Relaxed structures: LuWO4Cl

One point defect at a time was put into LuWO4Cl: Cl vacancy; Lu vacancy. The perfect cell has 42 atoms. Its lattice was held, and the atoms relaxed.

A neutral Cl vacancy in LuWO4Cl (P-1), 42-atom cell, spin-polarized, relaxed in PBEsol:
41
Lattice="4.6003 -1.2449 -6.5555 -4.9467 4.3915 -6.3096 3.9015 7.8075 6.217" pbc="T T T"
Cl 0.627 3.156 -10.876
O -1.804 6.341 -6.555
O 3.981 3.055 -6.543
O -2.007 2.77 -6.32
W 4.228 3.042 -4.794
Cl 2.091 4.678 -4.78
O 5.655 1.987 -4.666
W 0.683 8.945 -4.725
Lu 3.819 6.597 -4.556
O -0.297 1.679 -4.478
W -1.749 2.702 -4.55
Lu -2.19 6.261 -4.452
O 2.159 7.97 -4.517
Lu 1.376 0.293 -4.433
O 4.995 4.695 -4.401
O 1.453 10.603 -4.351
O 5.419 8.079 -4.308
O 2.856 1.913 -4.178
O -1.012 4.399 -4.234
O -0.617 7.731 -4.109
O 4.222 3.132 -2.521
O 0.569 9.129 -2.475
O -1.816 2.873 -2.355
O 4.58 6.581 -2.431
O 2.497 0.283 -2.334
Lu 5.762 4.726 -2.288
O -1.567 6.261 -2.264
Lu 2.182 10.445 -2.222
Lu -0.316 4.444 -2.111
W 5.392 8.231 -2.059
O -2.19 8.936 -2.073
O 3.937 9.278 -2.109
W 2.794 2.081 -1.992
O 1.287 2.996 -2.036
W -0.755 7.91 -1.898
Cl 1.389 6.353 -1.808
O 5.638 8.215 -0.29
O 5.45 4.506 -0.179
O -0.554 7.947 -0.134
Cl 3.535 6.164 1.509
Cl 2.933 7.862 4.487

A neutral Lu vacancy in LuWO4Cl (P-1), 42-atom cell, spin-polarized, relaxed in PBEsol (doubtful: the result may have an error that comes from the set-up or the analysis):
41
Lattice="4.6003 -1.2449 -6.5555 -4.9467 4.3915 -6.3096 3.9015 7.8075 6.217" pbc="T T T"
Cl 0.554 3.081 -11.067
Lu -1.698 2.953 -8.334
Cl 0.021 4.799 -8.057
O 3.992 2.917 -6.461
O -1.955 6.577 -6.539
Cl 2.125 4.58 -4.829
W 4.23 2.913 -4.686
Lu 3.903 6.387 -4.659
W 0.78 8.831 -4.672
W -1.777 2.681 -4.55
O 2.254 7.901 -4.614
O -0.419 1.644 -4.474
O 5.711 1.951 -4.541
Lu -2.241 6.176 -4.489
O 5.099 4.62 -4.414
O 1.403 10.714 -4.424
O 5.359 8.004 -4.273
O -1.018 4.366 -4.226
O -0.608 7.735 -4.191
O 2.991 1.738 -4.036
O 0.633 9.16 -2.611
O 4.081 3.254 -2.533
O 4.468 6.512 -2.513
O -1.981 2.923 -2.423
Lu 5.623 4.658 -2.255
O -1.529 6.328 -2.3
O 1.223 2.996 -2.164
W 5.227 8.212 -2.214
O -2.129 9.043 -2.154
O 2.042 0.314 -2.024
W 2.679 1.999 -1.995
Lu -0.389 4.389 -2.026
W -0.734 7.964 -1.967
Cl 1.346 6.342 -1.879
O 3.807 9.217 -1.936
O 5.941 7.874 -0.616
O -0.508 8.01 -0.22
O 5.386 4.62 -0.086
O 1.761 10.506 -0.088
Cl 4.784 6.995 1.815
Cl 2.879 7.859 4.539
